Relaxed structures: SrPb2Te3

In SrPb2Te3, every Pb atom was replaced by Mg, Mn or Ba. Each began in the structure of SrPb2Te3, and the atoms and the lattice relaxed within its symmetry.

SrPb2Te3 (P-3m1), relaxed in optB88-vdW (SIESTA):
{"group": "P-3m1", "cell": {"a": 4.689, "c": 11.501}, "sites": [["Pb", "2d", "1/3", "2/3", 0.3358], ["Sr", "1a", 0, 0, 0], ["Te", "1b", 0, 0, 0.5], ["Te", "2d", "1/3", "2/3", 0.831]]}

SrMg2Te3 (P-3m1), relaxed in HSE06 (VASP):
{"group": "P-3m1", "cell": {"a": 4.36, "c": 10.765}, "sites": [["Mg", "2d", "1/3", "2/3", 0.3437], ["Sr", "1a", 0, 0, 0], ["Te", "1b", 0, 0, 0.5], ["Te", "2d", "1/3", "2/3", 0.8044]]}

SrMg2Te3 (P-3m1), relaxed in optB88-vdW (SIESTA):
{"group": "P-3m1", "cell": {"a": 4.403, "c": 10.851}, "sites": [["Mg", "2d", "1/3", "2/3", 0.3421], ["Sr", "1a", 0, 0, 0], ["Te", "1b", 0, 0, 0.5], ["Te", "2d", "1/3", "2/3", 0.8079]]}

SrMn2Te3 (P-3m1), spin-polarized, not the ground state, relaxed in PBEsol (VASP):
{"group": "P-3m1", "cell": {"a": 4.217, "c": 10.511}, "sites": [["Mn", "2d", "1/3", "2/3", 0.3471], ["Sr", "1a", 0, 0, 0], ["Te", "1b", 0, 0, 0.5], ["Te", "2d", "1/3", "2/3", 0.7957]]}

SrMn2Te3 (P-3m1), spin-polarized, not the ground state, relaxed in r2SCAN (VASP):
{"group": "P-3m1", "cell": {"a": 4.337, "c": 10.709}, "sites": [["Mn", "2d", "1/3", "2/3", 0.3454], ["Sr", "1a", 0, 0, 0], ["Te", "1b", 0, 0, 0.5], ["Te", "2d", "1/3", "2/3", 0.8013]]}

SrMn2Te3 (P-3m1), spin-polarized, not the ground state, relaxed in optB88-vdW (SIESTA):
{"group": "P-3m1", "cell": {"a": 4.333, "c": 10.656}, "sites": [["Mn", "2d", "1/3", "2/3", 0.345], ["Sr", "1a", 0, 0, 0], ["Te", "1b", 0, 0, 0.5], ["Te", "2d", "1/3", "2/3", 0.8011]]}

SrBa2Te3 (P-3m1), relaxed in HSE06 (VASP):
{"group": "P-3m1", "cell": {"a": 4.895, "c": 11.997}, "sites": [["Ba", "2d", "1/3", "2/3", 0.328], ["Sr", "1a", 0, 0, 0], ["Te", "1b", 0, 0, 0.5], ["Te", "2d", "1/3", "2/3", 0.8441]]}

SrBa2Te3 (P-3m1), relaxed in PBEsol (VASP):
{"group": "P-3m1", "cell": {"a": 4.832, "c": 11.84}, "sites": [["Ba", "2d", "1/3", "2/3", 0.3279], ["Sr", "1a", 0, 0, 0], ["Te", "1b", 0, 0, 0.5], ["Te", "2d", "1/3", "2/3", 0.8441]]}

SrBa2Te3 (P-3m1), relaxed in optB88-vdW (SIESTA):
{"group": "P-3m1", "cell": {"a": 4.892, "c": 12.0}, "sites": [["Ba", "2d", "1/3", "2/3", 0.3278], ["Sr", "1a", 0, 0, 0], ["Te", "1b", 0, 0, 0.5], ["Te", "2d", "1/3", "2/3", 0.8445]]}

SrBa2Te3 (P-3m1), held on the lattice of SrPb2Te3, relaxed in HSE06 (VASP):
{"group": "P-3m1", "cell": {"a": 4.653, "c": 11.427}, "sites": [["Ba", "2d", "1/3", "2/3", 0.3272], ["Sr", "1a", 0, 0, 0], ["Te", "1b", 0, 0, 0.5], ["Te", "2d", "1/3", "2/3", 0.8452]]}

SrBa2Te3 (P-3m1), held on the lattice of SrPb2Te3, relaxed in PBEsol (VASP):
{"group": "P-3m1", "cell": {"a": 4.6, "c": 11.307}, "sites": [["Ba", "2d", "1/3", "2/3", 0.3271], ["Sr", "1a", 0, 0, 0], ["Te", "1b", 0, 0, 0.5], ["Te", "2d", "1/3", "2/3", 0.8453]]}

SrBa2Te3 (P-3m1), held on the lattice of SrPb2Te3, relaxed in r2SCAN (VASP):
{"group": "P-3m1", "cell": {"a": 4.668, "c": 11.456}, "sites": [["Ba", "2d", "1/3", "2/3", 0.3271], ["Sr", "1a", 0, 0, 0], ["Te", "1b", 0, 0, 0.5], ["Te", "2d", "1/3", "2/3", 0.8455]]}

SrBa2Te3 (P-3m1), held on the lattice of SrPb2Te3, relaxed in optB88-vdW (SIESTA):
{"group": "P-3m1", "cell": {"a": 4.691, "c": 11.494}, "sites": [["Ba", "2d", "1/3", "2/3", 0.327], ["Sr", "1a", 0, 0, 0], ["Te", "1b", 0, 0, 0.5], ["Te", "2d", "1/3", "2/3", 0.8458]]}
